Trigonal ZnCd3WO7 from first principles

This crystal was built from Hg4TeO7 (F-43m; itself made from Be4TeO7 by substitution) by replacing Hg by Zn, then replacing Te by W, then replacing 75% of the Zn by Cd in an ordered pattern.

How was it computed?
The geometry is from LDA (Quantum ESPRESSO, 50 Ry cutoff) under symmetry constraints. Single-point runs followed with the hybrid PBE0@PBE (GPAW). Values from the machine-learned potential CHGNet 0.3.0 follow a separate relaxation.

Computing times, on virtual CPUs of a shared server
Method | k-points | One run
LDA (Quantum ESPRESSO) | 5×5×5 | 3.2 min on 4 CPUs
PBE0@PBE (GPAW) | 3×3×3 | not given
CHGNet 0.3.0 | n/a | under 1 s on 1 CPU
One run is the wall time to compute the 12-atom cell from scratch, at fixed geometry with those k-points, plus any analysis of its bands, orbitals and charges, which differs between methods.

Spin-orbit coupling is left out of the properties listed below, though the crystal holds W.

Where are the atoms?
The crystal is trigonal (R3m). Its primitive cell in POSCAR format:
ZnCd3WO7
1.0
-3.0979 5.6071 -0.0853
-6.1959 0 0
-3.0979 1.7886 5.0589
O W Zn Cd
7 1 1 3
Direct
0.7731 0.7423 0.7423
0.8008 0.2106 0.778
0.8008 0.2106 0.2106
0.2104 0.7772 0.7772
0.2104 0.7772 0.2352
0.8008 0.778 0.2106
0.2104 0.2352 0.7772
0.0042 0.9986 0.9986
0.1231 0.6256 0.6256
0.6053 0.1466 0.6241
0.6053 0.6241 0.6241
0.6053 0.6241 0.1466

What is known of its stability?
At 0 K, CHGNet 0.3.0 finds a vibration that is very soft or unstable. Its LDA energy of mixing from Zn4WO7 and Cd4WO7 in the F-43m structure is +20 meV/atom.

What does the calculation predict?
Property | Method and value
Band gap (eV) | LDA gives 1.35, PBE0@PBE gives 3.70
Formation energy (eV/atom) | LDA gives −1.546
Volume per atom (Å³) | LDA gives 14.72, CHGNet 0.3.0 gives 16.24
Bulk modulus (GPa) | CHGNet 0.3.0 gives 105
Harmonic-mean electron mass (m_e) | LDA gives 0.340

In LDA the gap is direct; the valence edge is mainly O p.